Relaxed structures from a DFT study of Mo on Hf's site in HfSiO4 (I41/amd)

They can include metastable forms and reference structures, such as a clean host or a free molecule. Learned potentials proposed many of the starting structures, and made any amorphous part.

A periodic cell (Hf41MoO168Si42, charge -1, atomic moments summing to 2.8 μB), relaxed in r2SCAN:
252
Lattice="-13.1625 0 5.9708 -6.5812 -13.1625 0 3.2906 3.2906 14.927" pbc="T T T"
O -4.488 -8.225 0.361
Si -3.29 -4.934 0.746
O -6.582 -10.337 1.142
O -6.58 -12.762 1.183
O -9.868 -12.735 1.825
O -3.282 -6.145 1.834
O -3.292 -3.717 1.828
Si -6.581 -11.53 2.238
Si -6.58 -4.922 2.24
Hf -3.29 -1.644 2.237
O -1.218 -1.654 2.655
O -5.36 -1.635 2.657
O -7.843 -8.227 2.769
O -5.322 -8.226 2.769
O -11.949 -11.52 3.316
O -7.796 -11.517 3.327
O -7.796 -4.933 3.328
O -5.366 -4.934 3.331
Hf -9.875 -11.514 3.727
Hf -9.875 -4.937 3.728
Hf -3.289 -4.936 3.733
Si -6.58 -1.638 3.73
Si -6.582 -8.226 3.803
O -9.871 -2.864 4.144
O -3.289 -2.861 4.148
O -3.288 -0.428 4.147
O -9.896 -9.447 4.151
O -9.896 -7.004 4.151
O -3.267 -7.005 4.156
O -13.157 -9.441 4.806
O -13.157 -7.007 4.806
O -6.58 -2.853 4.812
O -6.581 -0.424 4.813
O 0 -0.436 4.812
O -6.582 -9.451 4.856
O -6.583 -7.001 4.856
Hf -13.165 -11.512 5.218
Hf -6.582 -11.528 5.229
Si -9.881 -8.226 5.222
Hf -13.165 -4.932 5.22
Hf -6.583 -4.923 5.23
Si -9.87 -1.646 5.222
Si -3.289 -1.644 5.226
O -17.66 -11.527 5.626
O -15.231 -11.515 5.641
O -11.091 -11.517 5.636
O -8.657 -11.516 5.637
O -11.09 -4.931 5.638
O -8.658 -4.933 5.639
O -4.504 -4.932 5.645
O -2.071 -4.932 5.644
O -15.224 -8.225 6.287
O -11.091 -8.225 6.309
O -8.661 -8.226 6.303
O -4.503 -8.227 6.307
O -11.084 -1.65 6.304
O -8.653 -1.644 6.302
O -4.506 -1.643 6.305
O -2.072 -1.645 6.306
Si -16.454 -11.517 6.714
Si -9.875 -11.515 6.715
Hf -13.165 -8.222 6.708
Hf -6.583 -8.227 6.743
Si -9.875 -4.934 6.717
Si -3.287 -4.934 6.726
Hf -13.162 -1.638 6.708
Hf -6.582 -1.637 6.715
O -13.16 -10.297 7.127
O -6.584 -10.307 7.143
O -13.16 -6.151 7.13
O -6.587 -6.147 7.142
O -13.161 -3.719 7.128
O -6.586 -3.714 7.129
O -6.581 0.434 7.129
O 0.002 0.424 7.129
O -16.447 -10.306 7.801
O -9.873 -10.299 7.795
O -9.874 -6.15 7.797
O -3.289 -6.155 7.8
O -9.872 -3.719 7.798
O -3.288 -3.715 7.8
O -9.872 0.428 7.794
O -3.293 0.431 7.792
Si -13.162 -11.512 8.208
Hf -16.443 -8.225 8.19
Hf -9.878 -8.225 8.207
Hf -3.285 -8.229 8.214
Si -13.161 -4.934 8.209
Si -6.584 -4.927 8.214
Hf -9.874 -1.644 8.207
Hf -3.289 -1.644 8.215
Si 0 1.636 8.214
O -14.374 -8.226 8.614
O -11.946 -8.225 8.624
O -7.8 -8.226 8.623
O -5.369 -8.231 8.625
O -11.943 -1.654 8.626
O -7.799 -1.643 8.618
O -5.369 -1.64 8.62
O -1.211 -1.644 8.62
O -18.529 -11.518 9.298
O -14.377 -11.514 9.288
O -11.946 -11.511 9.288
O -14.375 -4.933 9.291
O -11.945 -4.936 9.289
O -7.801 -4.927 9.291
O -5.366 -4.927 9.285
O -1.218 1.634 9.29
O 1.217 1.637 9.291
Hf -16.452 -11.515 9.7
Hf -9.872 -11.515 9.703
Si -13.163 -8.227 9.7
Si -6.586 -8.229 9.707
Hf -9.869 -4.934 9.706
Hf -3.289 -4.935 9.716
Si -13.162 -1.652 9.701
Si -6.585 -1.641 9.701
Si 0.005 -1.646 9.701
O -16.431 -9.447 10.124
O -9.872 -9.441 10.112
O -9.872 -7.01 10.114
O -3.291 -7.025 10.113
O -9.87 -2.86 10.115
O -3.289 -2.847 10.114
O -9.87 -0.429 10.113
O -3.292 -0.42 10.099
O -6.596 -9.452 10.776
O -13.164 -9.442 10.781
O -13.164 -7.011 10.78
O -6.585 -7.012 10.781
O -13.16 -2.865 10.784
O -6.585 -2.856 10.78
O -6.593 -0.421 10.774
O 0.013 -0.426 10.775
Si -16.445 -8.227 11.198
Si -9.87 -8.227 11.194
Si -3.291 -8.246 11.191
Hf -13.16 -4.938 11.193
Hf -6.569 -4.934 11.2
Si -9.869 -1.644 11.194
Si -3.29 -1.628 11.192
Hf -6.581 1.644 11.196
Hf 0 1.641 11.201
O -17.669 -11.523 11.609
O -15.236 -11.521 11.607
O -11.088 -4.937 11.605
O -8.657 -4.937 11.608
O -4.506 -4.935 11.576
O -2.075 -4.936 11.575
O -4.507 1.646 11.606
O -2.077 1.644 11.606
O 2.077 1.647 11.607
O -4.523 -8.285 12.246
O -4.522 -1.59 12.248
O -2.059 -1.589 12.248
O -15.232 -8.227 12.283
O -11.088 -8.228 12.27
O -8.656 -8.227 12.275
O -11.087 -1.645 12.272
O -8.656 -1.644 12.276
Hf -13.157 -8.229 12.69
Hf -6.575 -8.228 12.69
Si -9.872 -4.938 12.687
Si -3.29 -4.936 12.687
Hf -13.159 -1.651 12.689
Hf -6.574 -1.645 12.688
Hf -0.005 -1.647 12.687
Si -9.87 1.64 12.686
Si -3.291 1.638 12.69
O -13.161 -10.301 13.101
O -6.59 -10.305 13.099
O -13.157 -6.154 13.096
O -6.578 -6.151 13.097
O -13.156 -3.723 13.098
O -6.578 -3.72 13.097
O -6.59 0.432 13.097
O 0.009 0.43 13.099
O -3.29 -6.248 13.601
O -3.29 -3.625 13.603
O -16.453 -10.305 13.763
O -9.873 -10.299 13.762
O -9.88 -6.156 13.764
O -9.88 -3.72 13.764
O -9.871 0.425 13.767
O -3.291 0.431 13.774
Hf -9.869 -8.231 14.18
Hf -3.29 -8.184 14.171
Si -13.16 -4.939 14.178
Si -6.567 -4.936 14.186
Hf -3.289 -1.688 14.173
Hf -9.868 -1.649 14.182
Si -6.583 1.644 14.18
Si 0 1.644 14.181
O -14.373 -8.231 14.593
O -11.943 -8.228 14.589
O -7.802 -8.227 14.597
O -5.373 -8.237 14.584
O -11.943 -1.648 14.589
O -7.802 -1.647 14.597
O -5.372 -1.635 14.584
O -1.207 -1.635 14.585
O -14.378 -4.938 15.25
O -7.814 -4.936 15.243
O -11.945 -4.939 15.256
O -5.387 -4.935 15.287
O -7.799 1.642 15.258
O -5.367 1.645 15.259
O -1.215 1.648 15.261
O 1.215 1.641 15.261
Si -13.157 -8.23 15.672
Si -6.58 -8.228 15.671
Hf -9.877 -4.938 15.672
Si -6.58 -1.644 15.67
Hf -9.871 1.639 15.675
Hf -3.291 1.639 15.666
Mo -3.294 -4.935 15.987
O -16.452 -9.454 16.068
O -9.874 -9.444 16.083
O -9.875 -7.011 16.085
O -9.875 -2.863 16.085
O -3.291 -2.824 16.072
O -9.874 -0.432 16.086
O -3.288 -0.401 16.111
O -13.149 -9.45 16.745
O -13.159 -7.013 16.75
O -13.159 -2.862 16.749
O -6.59 -7.017 16.757
O -6.589 -2.855 16.757
O -6.58 -0.426 16.751
Hf -6.597 -4.936 17.147
Si -9.875 -8.229 17.164
Hf -13.174 -4.937 17.166
Si -9.875 -1.647 17.166
Hf -6.579 1.646 17.165
O -11.091 -4.935 17.577
O -8.661 -4.935 17.569
O -8.654 1.643 17.578
O -4.508 1.651 17.581
O -15.222 -8.285 18.217
O -11.089 -8.227 18.246
O -11.089 -1.646 18.246
O -8.657 -1.642 18.243
Hf -13.169 -8.227 18.656
Si -9.874 -4.933 18.653
Si -9.87 1.652 18.661
O -13.167 -6.151 19.067
O -13.168 -3.721 19.067
O -6.573 2.858 19.069
O -9.871 0.427 19.733
O -9.871 2.859 19.745
Si -13.18 -4.936 20.156
O -11.941 -1.646 20.569

A periodic cell (Hf41MoO168Si42, charge +1, atomic moments summing to 0.9 μB), relaxed in r2SCAN:
252
Lattice="-13.1625 0 5.9708 -6.5812 -13.1625 0 3.2906 3.2906 14.927" pbc="T T T"
O -4.558 -8.226 0.325
Si -3.29 -4.936 0.746
O -6.581 -12.69 1.149
O -6.581 -10.249 1.167
O -9.875 -12.731 1.829
O -3.294 -6.158 1.82
O -3.288 -3.722 1.827
Si -6.581 -11.486 2.245
Si -6.581 -4.966 2.244
Hf -3.29 -1.645 2.237
O -7.753 -8.226 2.556
O -5.41 -8.225 2.556
O -5.368 -1.656 2.648
O -1.213 -1.635 2.647
O -11.946 -11.511 3.32
O -7.8 -11.501 3.315
O -5.362 -4.95 3.315
O -7.8 -4.95 3.314
Hf -9.875 -11.521 3.731
Si -6.581 -8.226 3.71
Hf -9.875 -4.931 3.73
Hf -3.286 -4.931 3.729
Si -6.582 -1.65 3.731
O -9.843 -9.434 4.129
O -9.843 -7.018 4.13
O -3.319 -7.018 4.129
O -9.871 -2.861 4.146
O -3.289 -2.86 4.143
O -3.291 -0.429 4.143
O -13.175 -9.442 4.814
O -6.581 -9.441 4.776
O -13.174 -7.013 4.813
O -6.582 -7.01 4.776
O -6.582 -2.866 4.81
O -6.581 -0.432 4.808
O 0 -0.424 4.81
Hf -13.163 -11.52 5.225
Hf -6.581 -11.524 5.223
Si -9.864 -8.226 5.222
Hf -13.163 -4.935 5.224
Hf -6.581 -4.928 5.222
Si -9.872 -1.644 5.226
Si -3.29 -1.645 5.225
O -17.675 -11.512 5.642
O -15.24 -11.519 5.634
O -11.086 -11.509 5.635
O -8.655 -11.516 5.635
O -11.086 -4.944 5.633
O -8.654 -4.938 5.634
O -4.507 -4.937 5.633
O -2.076 -4.943 5.632
O -15.279 -8.226 6.315
O -11.089 -8.226 6.292
O -8.648 -8.226 6.301
O -4.517 -8.226 6.3
O -11.091 -1.64 6.304
O -8.656 -1.644 6.306
O -4.507 -1.646 6.304
O -2.074 -1.644 6.305
Si -16.453 -11.517 6.717
Si -9.871 -11.516 6.718
Hf -13.162 -8.227 6.708
Hf -6.582 -8.227 6.72
Si -9.871 -4.938 6.716
Si -3.29 -4.937 6.714
Hf -13.162 -1.646 6.724
Hf -6.581 -1.644 6.719
O -13.167 -10.297 7.129
O -6.581 -10.299 7.12
O -13.167 -6.153 7.127
O -6.575 -6.154 7.121
O -13.162 -3.718 7.129
O -6.575 -3.722 7.131
O -6.579 0.432 7.127
O 0.002 0.432 7.129
O -16.458 -10.295 7.791
O -9.869 -10.298 7.796
O -9.87 -6.155 7.795
O -3.292 -6.152 7.797
O -9.872 -3.72 7.794
O -3.289 -3.722 7.797
O -9.871 0.432 7.8
O -3.29 0.431 7.799
Si -13.162 -11.515 8.209
Si -6.581 -11.513 8.208
Hf -16.425 -8.227 8.207
Hf -9.871 -8.227 8.21
Hf -3.289 -8.227 8.21
Si -13.162 -4.937 8.209
Si -6.577 -4.94 8.21
Hf -9.869 -1.645 8.209
Hf -3.289 -1.644 8.209
O -14.375 -8.226 8.62
O -11.947 -8.225 8.614
O -7.794 -8.226 8.623
O -5.364 -8.224 8.623
O -11.948 -1.636 8.618
O -7.795 -1.644 8.623
O -5.362 -1.647 8.623
O -1.217 -1.647 8.623
O -18.525 -11.502 9.287
O -14.379 -11.514 9.289
O -11.946 -11.515 9.29
O -14.379 -4.94 9.287
O -11.946 -4.937 9.289
O -7.795 -4.941 9.288
O -5.363 -4.941 9.298
O -1.216 1.651 9.289
O 1.217 1.65 9.29
Hf -16.449 -11.522 9.701
Si -13.155 -8.225 9.702
Si -6.579 -8.225 9.705
Hf -9.873 -4.936 9.698
Hf -3.289 -4.936 9.699
Si -13.162 -1.642 9.702
Si -6.578 -1.646 9.703
Si 0 -1.646 9.703
Hf -3.291 1.645 9.703
O -16.48 -9.435 10.1
O -9.873 -9.442 10.115
O -9.872 -7.011 10.114
O -3.291 -7.001 10.12
O -9.873 -2.862 10.112
O -3.29 -2.872 10.12
O -9.873 -0.429 10.116
O -3.29 -0.433 10.125
O -13.16 -9.442 10.781
O -6.574 -9.44 10.788
O -13.161 -7.009 10.781
O -6.579 -7.009 10.787
O -13.163 -2.858 10.781
O -6.578 -2.863 10.784
O -6.574 -0.431 10.787
O -0.006 -0.431 10.786
Si -16.463 -8.226 11.193
Si -9.874 -8.226 11.196
Si -3.291 -8.217 11.198
Hf -13.16 -4.934 11.195
Hf -6.589 -4.935 11.197
Si -3.29 -1.655 11.197
Si -9.873 -1.647 11.195
Hf -6.579 1.646 11.196
Hf 0 1.645 11.195
O -17.669 -11.513 11.606
O -15.238 -11.509 11.606
O -11.085 -4.936 11.61
O -8.651 -4.935 11.608
O -4.506 -4.936 11.643
O -2.075 -4.937 11.645
O -4.506 1.645 11.61
O -2.073 1.647 11.609
O 2.074 1.644 11.609
O -15.243 -8.226 12.267
O -11.088 -8.225 12.279
O -8.657 -8.225 12.277
O -4.499 -8.198 12.291
O -4.498 -1.674 12.29
O -2.082 -1.674 12.29
O -11.088 -1.648 12.277
O -8.656 -1.648 12.274
Si -16.453 -11.514 12.688
Hf -13.163 -8.227 12.687
Hf -6.586 -8.23 12.691
Si -9.867 -4.935 12.688
Si -3.291 -4.936 12.709
Hf -13.162 -1.645 12.691
Hf -6.585 -1.642 12.689
Hf 0.005 -1.642 12.689
Si -3.289 1.651 12.688
O -13.162 -10.301 13.101
O -6.578 -10.301 13.103
O -13.168 -6.153 13.102
O -6.567 -6.154 13.106
O -13.167 -3.72 13.102
O -6.567 -3.717 13.105
O -6.578 0.428 13.102
O -0.004 0.428 13.103
O -16.455 -10.298 13.771
O -9.871 -10.302 13.774
O -9.861 -6.149 13.772
O -9.861 -3.722 13.772
O -9.87 0.432 13.768
O -3.289 0.431 13.769
O -3.292 -6.107 13.864
O -3.291 -3.765 13.864
Hf -3.291 -8.255 14.184
Hf -9.873 -8.228 14.182
Si -13.165 -4.937 14.182
Si -6.551 -4.935 14.176
Hf -9.871 -1.642 14.181
Hf -3.291 -1.618 14.183
Si -6.58 1.646 14.182
Si 0 1.645 14.182
O -14.381 -8.225 14.592
O -11.947 -8.226 14.596
O -7.795 -8.228 14.592
O -5.36 -8.222 14.6
O -1.221 -1.651 14.598
O -11.945 -1.646 14.596
O -7.794 -1.645 14.591
O -5.359 -1.649 14.599
O -14.377 -4.936 15.272
O -11.945 -4.937 15.259
O -7.754 -4.936 15.273
O -5.314 -4.936 15.254
O -7.796 1.646 15.263
O -5.363 1.641 15.262
O -1.217 1.642 15.262
O 1.217 1.649 15.262
Si -13.165 -8.226 15.674
Si -6.582 -8.226 15.674
Hf -9.872 -4.936 15.665
Mo -3.29 -4.935 15.673
Si -6.581 -1.646 15.673
Hf -9.871 1.645 15.675
Hf -3.291 1.646 15.68
O -16.452 -9.438 16.096
O -9.87 -9.445 16.088
O -9.866 -7.009 16.085
O -9.866 -2.866 16.085
O -3.29 -2.913 16.093
O -3.29 -0.472 16.075
O -9.871 -0.43 16.086
O -6.578 -7.004 16.748
O -6.577 -2.868 16.747
O -13.171 -9.441 16.756
O -13.167 -7.01 16.756
O -13.164 -2.862 16.756
O -6.583 -0.433 16.756
Si -9.87 -8.226 17.166
Hf -13.156 -4.936 17.169
Hf -6.61 -4.936 17.165
Si -9.87 -1.648 17.164
Hf -6.583 1.644 17.166
O -11.092 -4.937 17.575
O -8.661 -4.937 17.581
O -8.656 1.644 17.582
O -4.505 1.635 17.574
O -11.088 -8.225 18.245
O -8.655 -1.652 18.246
O -11.087 -1.648 18.245
O -15.245 -8.199 18.262
Hf -13.158 -8.23 18.66
Si -9.882 -4.937 18.659
Si -9.873 1.639 18.659
O -13.176 -6.154 19.075
O -13.176 -3.718 19.075
O -6.584 2.862 19.072
O -9.872 0.429 19.743
O -9.873 2.859 19.74
Si -13.193 -4.936 20.146
O -11.949 -1.645 20.561

A periodic cell (Hf15MoO64Si16, atomic moments summing to 1.9 μB), relaxed in r2SCAN:
96
Lattice="6.5812 -6.5812 5.9708 6.5812 6.5812 5.9708 -6.5812 -6.5812 5.9708" pbc="T T T"
O -1.223 -1.647 2.658
O 1.221 -1.647 2.658
Si -0.001 -1.653 3.727
Hf 3.3 1.647 3.733
O 3.306 -2.864 4.158
O 3.326 -0.431 4.153
O -0.001 -2.87 4.802
O -0.001 -0.444 4.822
Hf -0.001 -4.938 5.22
Si 3.337 -1.646 5.236
O -4.509 -4.946 5.637
O -2.075 -4.936 5.637
O 2.073 -4.936 5.637
O 4.507 -4.946 5.637
O 2.07 1.641 5.644
O 4.499 1.663 5.629
O 2.105 -1.643 6.307
O 4.55 -1.646 6.332
Si -3.293 -4.938 6.718
Si 3.291 -4.938 6.718
Hf -0.001 -1.649 6.704
Si 3.292 1.647 6.717
Hf 6.58 4.915 6.714
Mo 6.58 -1.756 6.857
O 6.58 -6.18 7.129
O 6.582 -3.781 7.125
O -0.001 -3.713 7.101
O 6.58 0.402 7.077
O 6.581 2.848 7.146
O 0 -6.151 7.152
O -3.284 -6.154 7.799
O 3.282 -6.153 7.799
O -3.315 -3.715 7.79
O 3.314 -3.715 7.789
O 3.287 0.429 7.797
O 3.296 2.861 7.801
Hf -3.285 -8.228 8.215
Hf 3.283 -8.228 8.216
Si 6.581 -4.983 8.224
Si -0.001 -4.91 8.207
Hf 3.275 -1.645 8.209
Si 6.58 1.597 8.187
O -1.215 -8.277 8.621
O 1.213 -8.28 8.621
O 5.384 -1.656 8.62
O 7.777 -1.653 8.621
O -1.216 -1.647 8.616
O 1.214 -1.647 8.616
O 5.363 -4.96 9.297
O 7.798 -4.961 9.297
O -1.235 -4.848 9.259
O 1.233 -4.846 9.258
O 5.368 1.613 9.282
O 7.793 1.613 9.282
Si -0.001 -8.179 9.712
Hf 3.279 -4.934 9.704
Si 6.58 -1.654 9.733
Si -0.001 -1.637 9.701
Hf 3.296 1.648 9.703
Hf 9.865 1.647 9.703
O 3.274 -9.445 10.129
O 3.252 -7.012 10.124
O 3.31 -2.854 10.109
O 9.85 -2.854 10.109
O 3.295 -0.43 10.112
O 9.867 -0.431 10.112
O 0.002 -6.845 10.571
O 6.581 -2.876 10.786
O -0.001 -2.84 10.792
O -0.001 -0.411 10.768
O 6.579 -0.436 10.794
O -0.003 -9.339 10.875
Hf -0.001 -11.51 11.196
Si 3.243 -8.227 11.207
Hf -0.001 -4.936 11.184
Hf 6.58 -4.949 11.203
Si 3.294 -1.644 11.197
Si 9.867 -1.644 11.197
O 2.081 -4.917 11.6
O 4.509 -4.939 11.615
O 2.029 -8.228 12.303
O 4.474 -8.223 12.278
O 2.076 -1.647 12.273
O 4.51 -1.645 12.276
O 8.651 -1.644 12.276
O 11.085 -1.647 12.273
Si 3.288 -4.934 12.687
Hf 6.581 -1.652 12.714
O 6.581 -6.16 13.117
O 6.58 -3.731 13.089
O 3.292 -6.152 13.767
O 3.283 -3.72 13.772
Hf 3.304 -8.226 14.179
Si 6.58 -4.93 14.184
O 5.367 -4.906 15.269
O 7.793 -4.905 15.269

A periodic cell (Hf15MoO64Si16, charge +2), relaxed in HSE06:
96
Lattice="6.5812 -6.5812 5.9708 6.5812 6.5812 5.9708 -6.5812 -6.5812 5.9708" pbc="T T T"
O -1.209 -1.646 2.648
O 1.209 -1.646 2.648
Si 0 -1.646 3.73
Hf 3.291 1.643 3.733
O 3.329 -2.861 4.159
O 3.329 -0.431 4.158
O 0 -2.855 4.814
O 0 -0.438 4.814
Hf 0.001 -4.939 5.223
Si 3.356 -1.646 5.218
O -4.518 -4.922 5.646
O -2.085 -4.936 5.633
O 2.085 -4.936 5.634
O 4.519 -4.922 5.647
O 2.085 1.643 5.634
O 4.519 1.628 5.648
O 2.169 -1.646 6.322
O 4.661 -1.646 6.273
Si -3.295 -4.932 6.716
Si 3.295 -4.932 6.717
Hf 0 -1.647 6.695
Mo 6.581 -1.645 6.71
Si 3.295 1.64 6.717
Hf 6.58 4.935 6.738
O 0 -6.152 7.118
O 6.582 -6.059 7.11
O 0 -3.717 7.13
O 6.582 2.766 7.11
O 6.582 -3.568 7.16
O 6.582 0.275 7.161
O -3.292 -6.142 7.8
O 3.292 -6.143 7.8
O -3.307 -3.71 7.787
O 3.307 -3.709 7.786
O 3.306 0.416 7.787
O 3.292 2.85 7.799
Hf -3.286 -8.227 8.213
Hf 3.287 -8.228 8.211
Si 0 -4.939 8.195
Si 6.581 -4.873 8.215
Hf 3.253 -1.646 8.239
Si 6.581 1.581 8.215
O 5.426 -1.647 8.511
O 7.737 -1.647 8.51
O -1.205 -1.646 8.618
O 1.205 -1.646 8.619
O -1.207 -8.228 8.66
O 1.208 -8.228 8.66
O -1.203 -4.948 9.288
O 1.204 -4.948 9.289
O 5.367 -4.898 9.275
O 7.797 -4.899 9.275
O 5.367 1.606 9.275
O 7.797 1.606 9.275
Si 0 -8.227 9.725
Hf 3.292 -4.939 9.7
Si 0 -1.646 9.702
Si 6.582 -1.646 9.68
Hf 3.293 1.647 9.7
Hf 9.871 1.646 9.703
O 3.253 -9.443 10.129
O 3.253 -7.012 10.129
O 9.86 -2.85 10.114
O 3.303 -2.85 10.115
O 3.303 -0.443 10.115
O 9.86 -0.442 10.114
O 6.582 -2.854 10.744
O 6.581 -0.438 10.744
O 0.001 -2.851 10.785
O 0.001 -0.441 10.785
O 0 -9.387 10.891
O 0.001 -7.068 10.891
Hf -0.001 -11.555 11.162
Si 3.227 -8.227 11.189
Hf -0.001 -4.899 11.162
Hf 6.582 -4.934 11.194
Si 3.294 -1.646 11.208
Si 9.869 -1.646 11.207
O 2.063 -4.952 11.617
O 4.496 -4.938 11.603
O 1.921 -8.227 12.244
O 4.412 -8.227 12.293
O 2.072 -1.646 12.274
O 4.506 -1.646 12.285
O 8.657 -1.646 12.285
O 11.091 -1.646 12.273
Si 3.286 -4.942 12.687
Hf 6.582 -1.646 12.688
O 6.581 -6.156 13.101
O 6.581 -3.722 13.089
O 3.275 -6.165 13.757
O 3.29 -3.732 13.77
Hf 3.329 -8.228 14.212
Si 6.582 -4.934 14.167
O 5.378 -4.925 15.259
O 7.785 -4.925 15.259

A periodic cell (Hf15MoO64Si16, charge +1, net moment 1 μB), relaxed in HSE06:
96
Lattice="6.5812 -6.5812 5.9708 6.5812 6.5812 5.9708 -6.5812 -6.5812 5.9708" pbc="T T T"
O -1.208 -1.643 2.648
O 1.208 -1.643 2.648
Si 0 -1.643 3.731
Hf 3.288 1.646 3.731
O 3.302 -2.856 4.15
O 3.302 -0.43 4.15
O 0 -2.85 4.814
O 0 -0.435 4.814
Hf 0.001 -4.932 5.219
Si 3.326 -1.643 5.221
O -4.504 -4.935 5.641
O -2.078 -4.936 5.637
O 2.078 -4.936 5.637
O 4.505 -4.936 5.642
O 2.079 1.65 5.637
O 4.505 1.649 5.642
O 2.121 -1.643 6.311
O 4.565 -1.643 6.29
Si -3.289 -4.936 6.716
Si 3.289 -4.936 6.716
Hf 0.001 -1.642 6.712
Mo 6.581 -1.644 6.717
Si 3.289 1.649 6.716
Hf 6.581 4.939 6.72
O 0 -6.152 7.124
O 6.582 -6.103 7.122
O 0 -3.722 7.139
O 6.582 -3.66 7.142
O 6.582 0.372 7.143
O 6.582 2.818 7.12
O -3.288 -6.146 7.796
O 3.288 -6.146 7.796
O -3.288 -3.72 7.791
O 3.289 -3.72 7.791
O 3.289 0.434 7.791
O 3.289 2.86 7.796
Hf -3.291 -8.224 8.214
Hf 3.292 -8.224 8.212
Si 0 -4.942 8.207
Si 6.582 -4.899 8.211
Hf 3.27 -1.643 8.206
Si 6.582 1.613 8.21
O 5.419 -1.644 8.514
O 7.744 -1.644 8.513
O -1.21 -1.643 8.623
O 1.21 -1.643 8.623
O -1.208 -8.224 8.664
O 1.208 -8.224 8.665
O -1.204 -4.96 9.296
O 1.204 -4.96 9.296
O 5.369 -4.922 9.283
O 7.794 -4.922 9.283
O 5.37 1.637 9.282
O 7.793 1.637 9.282
Si 0 -8.224 9.733
Hf 3.293 -4.935 9.701
Si 0 -1.643 9.702
Si 6.582 -1.643 9.671
Hf 3.293 1.649 9.701
Hf 9.869 1.649 9.702
O 3.28 -9.436 10.121
O 3.28 -7.012 10.121
O 3.318 -2.847 10.107
O 9.846 -2.848 10.108
O 3.318 -0.439 10.107
O 9.845 -0.438 10.107
O 6.581 -2.851 10.74
O 6.581 -0.435 10.739
O 0 -2.853 10.78
O 0 -0.433 10.781
O 0 -9.387 10.89
O 0 -7.061 10.89
Hf 0 -11.536 11.197
Si 3.256 -8.224 11.192
Hf 0 -4.912 11.197
Hf 6.582 -4.935 11.191
Si 3.3 -1.643 11.197
Si 9.863 -1.643 11.197
O 2.077 -4.932 11.612
O 4.503 -4.931 11.607
O 2.017 -8.224 12.26
O 4.461 -8.224 12.282
O 2.08 -1.643 12.265
O 4.509 -1.643 12.28
O 8.653 -1.643 12.279
O 11.084 -1.643 12.264
Si 3.292 -4.932 12.687
Hf 6.582 -1.643 12.688
O 6.581 -6.145 13.11
O 6.581 -3.715 13.095
O 3.293 -6.147 13.762
O 3.293 -3.721 13.766
Hf 3.311 -8.224 14.178
Si 6.582 -4.925 14.178
O 5.377 -4.907 15.267
O 7.786 -4.906 15.267

A periodic cell (Hf15MoO64Si16, net moment 2 μB), relaxed in HSE06:
96
Lattice="6.5812 -6.5812 5.9708 6.5812 6.5812 5.9708 -6.5812 -6.5812 5.9708" pbc="T T T"
O -1.197 -1.647 2.645
O 1.221 -1.646 2.664
Si 0.008 -1.646 3.736
Hf 3.287 1.637 3.729
O 3.33 -2.856 4.157
O 3.331 -0.437 4.157
O 0.002 -2.864 4.804
O 0.002 -0.429 4.804
Hf 0.001 -4.945 5.214
Si 3.35 -1.646 5.248
O -4.508 -4.913 5.649
O -2.077 -4.945 5.638
O 2.079 -4.931 5.634
O 4.502 -4.94 5.639
O 2.08 1.639 5.634
O 4.502 1.647 5.639
O 2.102 -1.646 6.288
O 4.546 -1.647 6.352
Mo 6.692 -1.647 6.572
Si -3.289 -4.935 6.717
Si 3.288 -4.935 6.717
Hf 0.02 -1.645 6.718
Si 3.288 1.643 6.717
Hf 6.588 4.936 6.733
O -0.002 -6.152 7.13
O 6.578 -6.109 7.13
O 0.002 -3.728 7.134
O 6.582 -3.664 7.104
O 6.583 0.372 7.104
O 6.577 2.816 7.13
O 3.294 -6.152 7.789
O -3.289 -6.149 7.795
O -3.28 -3.722 7.794
O 3.272 -3.732 7.802
O 3.272 0.44 7.801
O 3.294 2.859 7.789
Hf -3.289 -8.228 8.218
Hf 3.304 -8.227 8.208
Si -0.001 -4.941 8.208
Si 6.582 -4.878 8.196
Hf 3.295 -1.646 8.225
Si 6.582 1.586 8.197
O 7.679 -1.647 8.517
O -1.203 -8.229 8.617
O 1.226 -8.226 8.623
O -1.232 -1.647 8.639
O 1.19 -1.647 8.615
O 5.204 -1.643 8.835
O 1.205 -4.96 9.293
O -1.21 -4.943 9.292
O 5.37 -4.894 9.276
O 7.797 -4.914 9.272
O 5.37 1.601 9.276
O 7.797 1.623 9.272
Si 0.01 -8.228 9.677
Hf 3.29 -4.926 9.704
Si -0.01 -1.646 9.704
Si 6.535 -1.646 9.69
Hf 3.289 1.633 9.704
Hf 9.869 1.651 9.7
O 3.311 -9.442 10.112
O 3.312 -7.013 10.112
O 3.202 -2.876 10.149
O 9.839 -2.853 10.109
O 3.2 -0.417 10.15
O 9.838 -0.44 10.109
O 0.012 -9.412 10.796
O 0.01 -7.043 10.796
O 0.001 -2.857 10.788
O 6.635 -2.855 10.78
O 0.001 -0.436 10.788
O 6.638 -0.437 10.781
Hf 0.001 -11.529 11.196
Si 3.328 -8.227 11.182
Hf 0.002 -4.926 11.197
Hf 6.582 -4.929 11.185
Si 3.265 -1.646 11.199
Si 9.865 -1.646 11.193
O 2.074 -4.961 11.619
O 4.505 -4.929 11.609
O 2.12 -8.227 12.271
O 4.522 -8.228 12.274
O 2.073 -1.647 12.304
O 4.501 -1.645 12.254
O 8.672 -1.647 12.287
O 11.092 -1.646 12.258
Si 3.293 -4.939 12.688
Hf 6.587 -1.647 12.66
O 6.583 -6.146 13.104
O 6.581 -3.721 13.101
O 3.301 -6.151 13.765
O 3.292 -3.724 13.765
Hf 3.275 -8.227 14.175
Si 6.58 -4.933 14.178
O 5.371 -4.929 15.262
O 7.786 -4.914 15.264
